Relaxed structures: Mg6IrBi2

In Mg6IrBi2, one Ir atom in 6 was replaced by Mn, Co or Ag. All runs used one cell of 54 atoms, in which the atoms and the lattice relaxed.

Mg6IrBi2 (P31m), relaxed in r2SCAN:
{"group": "P31m", "cell": {"a": 7.957, "c": 3.749}, "sites": [["Bi", "2b", "1/3", "2/3", 0.4998], ["Ir", "1a", 0, 0, 0], ["Mg", "3c", 0, 0.2336, 0.5], ["Mg", "3c", 0, 0.6559, 0.0001]]}

Mg6IrBi2 (P31m), relaxed in PBEsol:
{"group": "P31m", "cell": {"a": 7.945, "c": 3.714}, "sites": [["Bi", "2b", "1/3", "2/3", 0.4998], ["Ir", "1a", 0, 0, 0], ["Mg", "3c", 0, 0.236, 0.5001], ["Mg", "3c", 0, 0.6547, 0.0001]]}

Mg6IrBi2 (P31m), relaxed in r2SCAN+rVV10:
{"group": "P31m", "cell": {"a": 7.933, "c": 3.725}, "sites": [["Bi", "2b", "1/3", "2/3", 0.5002], ["Ir", "1a", 0, 0, 0], ["Mg", "3c", 0, 0.3451, 0.9999], ["Mg", "3c", 0, 0.7651, 0.5]]}

Mg6IrBi2 (started in P31m), relaxed in HSE06:
{"group": "P-62m", "cell": {"a": 8.032, "c": 3.658}, "sites": [["Bi", "2d", "1/3", "2/3", 0.5], ["Ir", "1a", 0, 0, 0], ["Mg", "3f", 0, 0.3427, 0], ["Mg", "3g", 0, 0.7633, 0.5]]}

Mn substituting for Ir in Mg6IrBi2 (P31m), 1 in 6, spin-polarized, relaxed in r2SCAN:
{"group": "R3m", "cell": {"a": 13.924, "c": 22.145}, "sites": [["Bi", "18c", 0.0004, 0.3313, 0.2483], ["Bi", "18c", 0.0014, 0.3424, 0.0834], ["Ir", "3a", 0, 0, 0.1448], ["Ir", "3a", 0, 0, 0.3271], ["Ir", "3a", 0, 0, 0.5033], ["Ir", "3a", 0, 0, 0.6673], ["Ir", "3a", 0, 0, 0.8403], ["Mg", "9b", 0.087, 0.5435, 0.6706], ["Mg", "9b", 0.1023, 0.5511, 0.8232], ["Mg", "9b", 0.106, 0.553, 0.3343], ["Mg", "9b", 0.1073, 0.5536, 0.1695], ["Mg", "9b", 0.1088, 0.5544, 0.5066], ["Mg", "9b", 0.1094, 0.5547, 0.9934], ["Mg", "9b", 0.1484, 0.0742, 0.4156], ["Mg", "9b", 0.1485, 0.0742, 0.2398], ["Mg", "9b", 0.1513, 0.0757, 0.7531], ["Mg", "9b", 0.1563, 0.0781, 0.9239], ["Mg", "9b", 0.1585, 0.0792, 0.5853], ["Mg", "9b", 0.1946, 0.0973, 0.0856], ["Mn", "3a", 0, 0, 0.0245]]}

Mn substituting for Ir in Mg6IrBi2 (P31m), 1 in 6, spin-polarized, relaxed in PBEsol:
{"group": "R3m", "cell": {"a": 13.933, "c": 21.719}, "sites": [["Bi", "18c", 0.001, 0.343, 0.0835], ["Bi", "18c", 0.0033, 0.3361, 0.9154], ["Ir", "3a", 0, 0, 0.142], ["Ir", "3a", 0, 0, 0.328], ["Ir", "3a", 0, 0, 0.5048], ["Ir", "3a", 0, 0, 0.6648], ["Ir", "3a", 0, 0, 0.8415], ["Mg", "9b", 0.0921, 0.546, 0.6717], ["Mg", "9b", 0.1018, 0.5509, 0.8227], ["Mg", "9b", 0.1056, 0.5528, 0.3332], ["Mg", "9b", 0.1059, 0.5529, 0.17], ["Mg", "9b", 0.1088, 0.5544, 0.5066], ["Mg", "9b", 0.109, 0.5545, 0.9943], ["Mg", "9b", 0.1491, 0.0746, 0.2394], ["Mg", "9b", 0.1512, 0.0756, 0.4166], ["Mg", "9b", 0.1515, 0.0758, 0.7527], ["Mg", "9b", 0.1565, 0.0783, 0.9265], ["Mg", "9b", 0.1644, 0.0822, 0.5847], ["Mg", "9b", 0.1951, 0.0975, 0.0817], ["Mn", "3a", 0, 0, 0.0247]]}

Mn substituting for Ir in Mg6IrBi2 (P31m), 1 in 6, spin-polarized, relaxed in r2SCAN+rVV10:
{"group": "R3m", "cell": {"a": 13.877, "c": 22.02}, "sites": [["Bi", "18c", 0.0002, 0.331, 0.2483], ["Bi", "18c", 0.0014, 0.3426, 0.0835], ["Ir", "3a", 0, 0, 0.145], ["Ir", "3a", 0, 0, 0.3276], ["Ir", "3a", 0, 0, 0.504], ["Ir", "3a", 0, 0, 0.6666], ["Ir", "3a", 0, 0, 0.8399], ["Mg", "9b", 0.0867, 0.5433, 0.6705], ["Mg", "9b", 0.1018, 0.5509, 0.8234], ["Mg", "9b", 0.1049, 0.5525, 0.3339], ["Mg", "9b", 0.1065, 0.5532, 0.1699], ["Mg", "9b", 0.1082, 0.5541, 0.5061], ["Mg", "9b", 0.1087, 0.5544, 0.9939], ["Mg", "9b", 0.149, 0.0745, 0.24], ["Mg", "9b", 0.1492, 0.0746, 0.4161], ["Mg", "9b", 0.152, 0.076, 0.7526], ["Mg", "9b", 0.157, 0.0785, 0.9237], ["Mg", "9b", 0.1604, 0.0802, 0.5853], ["Mg", "9b", 0.1947, 0.0973, 0.0853], ["Mn", "3a", 0, 0, 0.024]]}

Co substituting for Ir in Mg6IrBi2 (P31m), 1 in 6, spin-polarized, relaxed in r2SCAN:
{"group": "R3m", "cell": {"a": 13.837, "c": 22.236}, "sites": [["Bi", "18c", 0.0003, 0.3344, 0.0837], ["Bi", "18c", 0.0012, 0.3338, 0.2496], ["Co", "3a", 0, 0, 0.9998], ["Ir", "3a", 0, 0, 0.1633], ["Ir", "3a", 0, 0, 0.3302], ["Ir", "3a", 0, 0, 0.5004], ["Ir", "3a", 0, 0, 0.6699], ["Ir", "3a", 0, 0, 0.8364], ["Mg", "9b", 0.1003, 0.5501, 0.6664], ["Mg", "9b", 0.1046, 0.5523, 0.3357], ["Mg", "9b", 0.1049, 0.5524, 0.5026], ["Mg", "9b", 0.1049, 0.5524, 0.998], ["Mg", "9b", 0.105, 0.5525, 0.8305], ["Mg", "9b", 0.1054, 0.5527, 0.167], ["Mg", "9b", 0.1539, 0.077, 0.4156], ["Mg", "9b", 0.1544, 0.0772, 0.585], ["Mg", "9b", 0.1568, 0.0784, 0.2473], ["Mg", "9b", 0.1571, 0.0786, 0.7525], ["Mg", "9b", 0.158, 0.079, 0.0805], ["Mg", "9b", 0.1581, 0.079, 0.9192]]}

Co substituting for Ir in Mg6IrBi2 (P31m), 1 in 6, spin-polarized, relaxed in PBEsol:
{"group": "R3m", "cell": {"a": 13.808, "c": 22.035}, "sites": [["Bi", "18c", 0.0004, 0.3345, 0.0835], ["Bi", "18c", 0.0017, 0.3344, 0.2497], ["Co", "3a", 0, 0, 0.9999], ["Ir", "3a", 0, 0, 0.1627], ["Ir", "3a", 0, 0, 0.3291], ["Ir", "3a", 0, 0, 0.4998], ["Ir", "3a", 0, 0, 0.671], ["Ir", "3a", 0, 0, 0.8375], ["Mg", "9b", 0.1003, 0.5501, 0.6665], ["Mg", "9b", 0.1037, 0.5519, 0.5031], ["Mg", "9b", 0.1038, 0.5519, 0.8303], ["Mg", "9b", 0.104, 0.552, 0.9975], ["Mg", "9b", 0.1041, 0.552, 0.3361], ["Mg", "9b", 0.1048, 0.5524, 0.1667], ["Mg", "9b", 0.1545, 0.0773, 0.5852], ["Mg", "9b", 0.155, 0.0775, 0.4148], ["Mg", "9b", 0.1585, 0.0792, 0.0795], ["Mg", "9b", 0.1587, 0.0793, 0.7535], ["Mg", "9b", 0.1587, 0.0794, 0.9205], ["Mg", "9b", 0.1589, 0.0794, 0.2466]]}

Co substituting for Ir in Mg6IrBi2 (P31m), 1 in 6, spin-polarized, relaxed in r2SCAN+rVV10 (doubtful):
{"group": "R3m", "cell": {"a": 13.857, "c": 21.832}, "sites": [["Bi", "18c", 0, 0.333, 0.2497], ["Bi", "18c", 0.0003, 0.3329, 0.7503], ["Co", "3a", 0, 0, 0.9999], ["Ir", "3a", 0, 0, 0.1658], ["Ir", "3a", 0, 0, 0.3342], ["Ir", "3a", 0, 0, 0.5002], ["Ir", "3a", 0, 0, 0.6658], ["Ir", "3a", 0, 0, 0.834], ["Mg", "9b", 0.1012, 0.5506, 0.6666], ["Mg", "9b", 0.1038, 0.5519, 0.1668], ["Mg", "9b", 0.104, 0.552, 0.3331], ["Mg", "9b", 0.1042, 0.5521, 0.0003], ["Mg", "9b", 0.1051, 0.5526, 0.5009], ["Mg", "9b", 0.1053, 0.5526, 0.8323], ["Mg", "9b", 0.1578, 0.0789, 0.0817], ["Mg", "9b", 0.1578, 0.0789, 0.9181], ["Mg", "9b", 0.158, 0.079, 0.2501], ["Mg", "9b", 0.1581, 0.0791, 0.7498], ["Mg", "9b", 0.1598, 0.0799, 0.4171], ["Mg", "9b", 0.1599, 0.08, 0.5832]]}

Ag substituting for Ir in Mg6IrBi2 (P31m), 1 in 6, relaxed in r2SCAN:
{"group": "R3m", "cell": {"a": 13.729, "c": 22.821}, "sites": [["Ag", "3a", 0, 0, 0.9996], ["Bi", "18c", 0.0001, 0.3329, 0.583], ["Bi", "18c", 0.0008, 0.3339, 0.0836], ["Ir", "3a", 0, 0, 0.1663], ["Ir", "3a", 0, 0, 0.3318], ["Ir", "3a", 0, 0, 0.5008], ["Ir", "3a", 0, 0, 0.6686], ["Ir", "3a", 0, 0, 0.8329], ["Mg", "9b", 0.0906, 0.5453, 0.6663], ["Mg", "9b", 0.1027, 0.5514, 0.4992], ["Mg", "9b", 0.1029, 0.5514, 0.8334], ["Mg", "9b", 0.1036, 0.5518, 0.3346], ["Mg", "9b", 0.1042, 0.5521, 0.9992], ["Mg", "9b", 0.1049, 0.5524, 0.1674], ["Mg", "9b", 0.1527, 0.0763, 0.4165], ["Mg", "9b", 0.1535, 0.0768, 0.5847], ["Mg", "9b", 0.1558, 0.0779, 0.2492], ["Mg", "9b", 0.1566, 0.0783, 0.7503], ["Mg", "9b", 0.1595, 0.0797, 0.9125], ["Mg", "9b", 0.1596, 0.0798, 0.0867]]}

Ag substituting for Ir in Mg6IrBi2 (P31m), 1 in 6, relaxed in PBEsol:
{"group": "R3m", "cell": {"a": 13.732, "c": 22.523}, "sites": [["Ag", "3a", 0, 0, 0.9997], ["Bi", "18c", 0.0003, 0.3329, 0.4172], ["Bi", "18c", 0.0006, 0.3336, 0.2494], ["Ir", "3a", 0, 0, 0.1656], ["Ir", "3a", 0, 0, 0.3323], ["Ir", "3a", 0, 0, 0.5009], ["Ir", "3a", 0, 0, 0.668], ["Ir", "3a", 0, 0, 0.8335], ["Mg", "9b", 0.0899, 0.545, 0.6663], ["Mg", "9b", 0.1023, 0.5511, 0.4996], ["Mg", "9b", 0.1024, 0.5512, 0.833], ["Mg", "9b", 0.1029, 0.5515, 0.3343], ["Mg", "9b", 0.1036, 0.5518, 0.9995], ["Mg", "9b", 0.1042, 0.5521, 0.1675], ["Mg", "9b", 0.1548, 0.0774, 0.4167], ["Mg", "9b", 0.1558, 0.0779, 0.5846], ["Mg", "9b", 0.1565, 0.0783, 0.2492], ["Mg", "9b", 0.1574, 0.0787, 0.7503], ["Mg", "9b", 0.1615, 0.0807, 0.9129], ["Mg", "9b", 0.1617, 0.0808, 0.0863]]}

Ag substituting for Ir in Mg6IrBi2 (P31m), 1 in 6, relaxed in r2SCAN+rVV10:
{"group": "R3m", "cell": {"a": 13.692, "c": 22.666}, "sites": [["Ag", "3a", 0, 0, 0.9997], ["Bi", "18c", 0.0002, 0.3329, 0.583], ["Bi", "18c", 0.0008, 0.3339, 0.0836], ["Ir", "3a", 0, 0, 0.1664], ["Ir", "3a", 0, 0, 0.3318], ["Ir", "3a", 0, 0, 0.5009], ["Ir", "3a", 0, 0, 0.6685], ["Ir", "3a", 0, 0, 0.8326], ["Mg", "9b", 0.0902, 0.5451, 0.6663], ["Mg", "9b", 0.1022, 0.5511, 0.4991], ["Mg", "9b", 0.1023, 0.5511, 0.8335], ["Mg", "9b", 0.103, 0.5515, 0.3345], ["Mg", "9b", 0.1036, 0.5518, 0.9992], ["Mg", "9b", 0.1042, 0.5521, 0.1674], ["Mg", "9b", 0.1535, 0.0767, 0.4165], ["Mg", "9b", 0.1545, 0.0773, 0.5847], ["Mg", "9b", 0.1567, 0.0783, 0.2494], ["Mg", "9b", 0.1575, 0.0787, 0.7501], ["Mg", "9b", 0.1599, 0.0799, 0.9125], ["Mg", "9b", 0.1601, 0.0801, 0.0867]]}

Ag substituting for Ir in Mg6IrBi2 (P31m), 1 in 6, relaxed in HSE06:
{"group": "R3m", "cell": {"a": 13.931, "c": 22.005}, "sites": [["Ag", "3a", 0, 0, 0.9995], ["Bi", "18c", 0.0004, 0.3346, 0.5829], ["Bi", "18c", 0.0011, 0.3338, 0.7503], ["Ir", "3a", 0, 0, 0.1693], ["Ir", "3a", 0, 0, 0.337], ["Ir", "3a", 0, 0, 0.501], ["Ir", "3a", 0, 0, 0.6635], ["Ir", "3a", 0, 0, 0.8296], ["Mg", "9b", 0.093, 0.5465, 0.6665], ["Mg", "9b", 0.1049, 0.5524, 0.3313], ["Mg", "9b", 0.1052, 0.5526, 0.4969], ["Mg", "9b", 0.1052, 0.5526, 0.1675], ["Mg", "9b", 0.1054, 0.5527, 0.8356], ["Mg", "9b", 0.1057, 0.5529, 0.0024], ["Mg", "9b", 0.1571, 0.0785, 0.253], ["Mg", "9b", 0.1581, 0.079, 0.7465], ["Mg", "9b", 0.1601, 0.08, 0.4189], ["Mg", "9b", 0.1602, 0.0801, 0.9102], ["Mg", "9b", 0.1603, 0.0802, 0.0888], ["Mg", "9b", 0.161, 0.0805, 0.5827]]}
